CuCo2Ni (P-6m2)

This crystal was modelled from FeCo2Ni (P-6m2; itself made from Co by substitution) by replacing Fe by Cu.

Method
We optimised the atoms and lattice with plane-wave PBEsol in VASP, keeping the symmetry. We then ran r2SCAN (VASP) on the result. For comparison we relaxed it with the machine-learned potential PET-OMat-S.

Computing times, on virtual CPUs of a shared server
Method | k-points | One run
PBEsol (VASP) | 16×16×4 | 2 min on 1 CPU
r2SCAN (VASP) | 16×16×4 | 7.4 min on 2 CPUs
PET-OMat-S | n/a | under 1 s on 1 CPU
One run is the wall time to compute the 4-atom cell from scratch, at fixed geometry with those k-points, plus any analysis of its bands, orbitals and charges, which differs between methods.

The plasma energy is the unscreened one, from the bands' slopes on the Fermi surface, which was sampled on a fine grid of its own, and not on the k-mesh. It is not the plasmon's energy, which is shifted by transitions between bands. Among metals that have been measured, Drude fits to optical data mostly come within 10% of such values for simple and noble metals. They are up to about 40% lower for transition metals and their compounds, and lower still for strongly correlated ones. The mean over directions is a root mean square. Bulk CuCo2Ni was computed with parallel spins. At its relaxed geometry under PBEsol, the lower of two antiparallel starts ends within 15 meV per magnetic atom, so the true order is left open.

Structure
Hexagonal, P-6m2 (No. 187), with a = 2.459 Å, c = 8.127 Å
Cu 1f (2/3, 1/3, 1/2)
Co 2g (0, 0, 0.243)
Ni 1e (2/3, 1/3, 0)

Properties
Method | Formation energy (eV/atom) | Spin moment per atom (μB) | Volume per atom (Å³) | Drude plasma energy (mean over directions), in eV
PBEsol | 0.076 | 0.98 | 10.64 | 6.13
PET-OMat-S | 0.078 | n/a | 11.08 | n/a
r2SCAN | n/a | 1.07 | n/a | n/a

It has no band gap in PBEsol, and the states at the Fermi level are mainly Co d and Ni d.

Stability
At 0 K, PET-OMat-S finds no imaginary vibration in a supercell of 64 atoms. In PBEsol it is unstable against its elements.